Relaxed structures: Pb4SSe3

One point defect at a time was put into Pb4SSe3: Se vacancy (site 1 of 2); Se-on-Pb antisite (next to 4 S and 2 Se); Se interstitial. The perfect cell has 32 atoms. Its lattice was held, and the atoms relaxed.

A neutral Se vacancy (site 1 of 2) in Pb4SSe3 (P4/mmm), 32-atom cell, relaxed in r2SCAN (VASP):
{"group": "I4mm", "cell": {"a": 8.665, "c": 24.567}, "sites": [["Pb", "2a", 0, 0, 0.0019], ["Pb", "2a", 0, 0, 0.2663], ["Pb", "2a", 0, 0, 0.4994], ["Pb", "2a", 0, 0, 0.7518], ["Pb", "4b", 0, 0.5, 0.2486], ["Pb", "4b", 0, 0.5, 0.4991], ["Pb", "8c", 0.2453, 0.2453, 0.3746], ["Pb", "8c", 0.2482, 0.2482, 0.12], ["S", "8c", 0.2496, 0.2496, 0.5014], ["Se", "2a", 0, 0, 0.1235], ["Se", "2a", 0, 0, 0.6184], ["Se", "2a", 0, 0, 0.874], ["Se", "4b", 0, 0.5, 0.1245], ["Se", "4b", 0, 0.5, 0.3756], ["Se", "8c", 0.2488, 0.2488, 0.2523]]}

A neutral Se vacancy (site 1 of 2) in Pb4SSe3 (P4/mmm), 32-atom cell, relaxed in PBEsol (VASP):
{"group": "I4mm", "cell": {"a": 8.557, "c": 24.279}, "sites": [["Pb", "2a", 0, 0, 0.0014], ["Pb", "2a", 0, 0, 0.2599], ["Pb", "2a", 0, 0, 0.4963], ["Pb", "2a", 0, 0, 0.7501], ["Pb", "4b", 0, 0.5, 0.2496], ["Pb", "4b", 0, 0.5, 0.4997], ["Pb", "8c", 0.2448, 0.2448, 0.3772], ["Pb", "8c", 0.2493, 0.2493, 0.1222], ["S", "8c", 0.2495, 0.2495, 0.4995], ["Se", "2a", 0, 0, 0.1273], ["Se", "2a", 0, 0, 0.62], ["Se", "2a", 0, 0, 0.8752], ["Se", "4b", 0, 0.5, 0.1242], ["Se", "4b", 0, 0.5, 0.3752], ["Se", "8c", 0.2492, 0.2492, 0.2503]]}

A neutral Se-on-Pb antisite (next to 4 S and 2 Se) in Pb4SSe3 (P4/mmm), 32-atom cell, spin-polarized, relaxed in r2SCAN (VASP):
{"group": "I4/mmm", "cell": {"a": 8.665, "c": 24.567}, "sites": [["Pb", "2a", 0, 0, 0], ["Pb", "4c", 0, 0.5, 0], ["Pb", "4d", 0, 0.5, 0.25], ["Pb", "4e", 0, 0, 0.248], ["Pb", "16m", 0.2492, 0.2492, 0.3804], ["S", "8h", 0.2384, 0.2384, 0], ["Se", "2b", 0, 0, 0.5], ["Se", "4e", 0, 0, 0.127], ["Se", "4e", 0, 0, 0.3928], ["Se", "8f", 0.25, 0.25, 0.25], ["Se", "8g", 0, 0.5, 0.1242]]}

A neutral Se-on-Pb antisite (next to 4 S and 2 Se) in Pb4SSe3 (P4/mmm), 32-atom cell, spin-polarized, relaxed in PBEsol (VASP) (doubtful):
{"group": "I4/mmm", "cell": {"a": 8.557, "c": 24.279}, "sites": [["Pb", "2a", 0, 0, 0], ["Pb", "4c", 0, 0.5, 0], ["Pb", "4d", 0, 0.5, 0.25], ["Pb", "4e", 0, 0, 0.2504], ["Pb", "16m", 0.2491, 0.2491, 0.3794], ["S", "8h", 0.2351, 0.2351, 0], ["Se", "2b", 0, 0, 0.5], ["Se", "4e", 0, 0, 0.1281], ["Se", "4e", 0, 0, 0.3909], ["Se", "8f", 0.25, 0.25, 0.25], ["Se", "8g", 0, 0.5, 0.1245]]}

A neutral Se interstitial in Pb4SSe3 (P4/mmm), 32-atom cell, relaxed in r2SCAN (VASP):
33
Lattice="0 8.6645 0 -8.6645 0 0 4.3323 4.3323 12.2837" pbc="T T T"
Se -0.062 8.618 0.159
Pb -4.413 4.353 2.701
Se -2.229 2.027 2.995
Se -6.616 2.069 3.018
Se -6.565 6.378 2.981
Se -2.292 6.4 3.021
Pb -0.091 4.241 3.065
Pb -4.424 8.617 3.11
Pb -0.057 8.614 3.084
Se -4.265 3.507 5.449
S -0.265 4.254 6.089
Pb -1.963 6.506 6.059
Pb 2.099 6.537 6.087
S 0.105 8.537 6.107
S -4.633 8.61 6.077
Pb 2.022 10.624 6.12
Pb -1.938 10.658 6.134
S -4.231 5.148 6.875
Pb -0.085 4.319 9.13
Pb -4.414 8.614 9.074
Pb -0.048 8.61 9.101
Se -2.293 10.837 9.128
Se 2.045 6.501 9.175
Se -2.201 6.556 9.198
Se 2.118 10.866 9.173
Pb -4.403 4.236 9.467
Se -0.061 8.626 12.036
Pb 2.105 6.446 12.245
Pb -2.225 6.456 12.233
Se 4.235 8.617 12.228
Pb -2.231 10.784 12.227
Pb 2.108 10.786 12.235
Se -0.098 12.947 12.222

A neutral Se interstitial in Pb4SSe3 (P4/mmm), 32-atom cell, relaxed in PBEsol (VASP):
33
Lattice="0 8.5574 0 -8.5574 0 0 4.2787 4.2787 12.1394" pbc="T T T"
Se -0.062 8.519 0.173
Pb -4.357 4.314 2.653
Se -6.497 6.327 2.949
Se -2.222 2.035 2.974
Se -6.505 2.065 2.987
Pb -0.085 4.193 3.031
Se -2.237 6.344 2.975
Pb -4.365 8.511 3.073
Pb -0.059 8.519 3.068
Se -4.234 3.473 5.371
S -0.19 4.192 6.021
Pb -1.958 6.421 5.983
Pb 2.046 6.436 6
S 0.07 8.43 6.039
S -4.504 8.5 6.004
Pb -1.94 10.506 6.059
Pb 1.982 10.505 6.052
S -4.213 5.107 6.828
Pb -0.082 4.257 9.01
Pb -4.36 8.501 8.951
Pb -0.052 8.498 8.979
Se -2.246 10.683 9.031
Se -2.19 6.444 9.081
Se 2.039 6.403 9.067
Se 2.083 10.706 9.062
Pb -4.349 4.171 9.379
Se -0.061 8.517 11.885
Pb -2.2 6.377 12.091
Pb 2.071 6.365 12.095
Se 4.19 8.51 12.086
Pb -2.209 10.647 12.076
Pb 2.08 10.655 12.091
Se -0.089 12.787 12.083
